Relaxed structures: Rb2KTaO8

One point defect at a time was put into Rb2KTaO8: O vacancy (site 2 of 2); Rb vacancy. The perfect cell has 24 atoms. Its lattice was held, and the atoms relaxed.

A neutral O vacancy (site 2 of 2) in Rb2KTaO8 (I-42m), 24-atom cell, relaxed in PBEsol (Quantum ESPRESSO):
23
Lattice="0 7.0023 0 7.0023 0 0 0 0 -7.7798" pbc="T T T"
K 3.318 3.318 -7.721
O 5.619 5.619 -7.329
O 1.287 1.287 -7.13
O 6.268 6.268 -6.138
Rb 6.953 3.524 -5.823
Rb 3.524 6.953 -5.823
O 4.424 2.529 -5.343
O 2.529 4.424 -5.343
O 4.906 2 -4.029
O 2 4.906 -4.029
Ta 3.438 3.438 -3.859
K 0.008 0.008 -3.806
O 1.984 1.984 -3.787
O 4.887 4.887 -3.598
O 2.439 2.439 -2.435
O 4.342 4.342 -2.314
Rb 6.946 3.58 -1.918
Rb 3.58 6.946 -1.918
O 6.112 0.998 -1.493
O 0.998 6.112 -1.493
O 5.5 1.432 -0.204
O 1.432 5.5 -0.204
Ta 0.082 0.082 -0.012

A neutral Rb vacancy in Rb2KTaO8 (I-42m), 24-atom cell, spin-polarized, relaxed in PBEsol (Quantum ESPRESSO):
{"group": "P-4", "cell": {"a": 7.002, "c": 7.78}, "sites": [["K", "2g", 0, 0.5, 0.7371], ["O", "4h", 0.1329, 0.6368, 0.052], ["O", "4h", 0.1403, 0.3631, 0.4308], ["O", "4h", 0.2034, 0.288, 0.2654], ["O", "4h", 0.2051, 0.7082, 0.2202], ["Rb", "1a", 0, 0, 0], ["Rb", "1b", 0, 0, 0.5], ["Rb", "1c", 0.5, 0.5, 0], ["Ta", "2g", 0, 0.5, 0.2425]]}
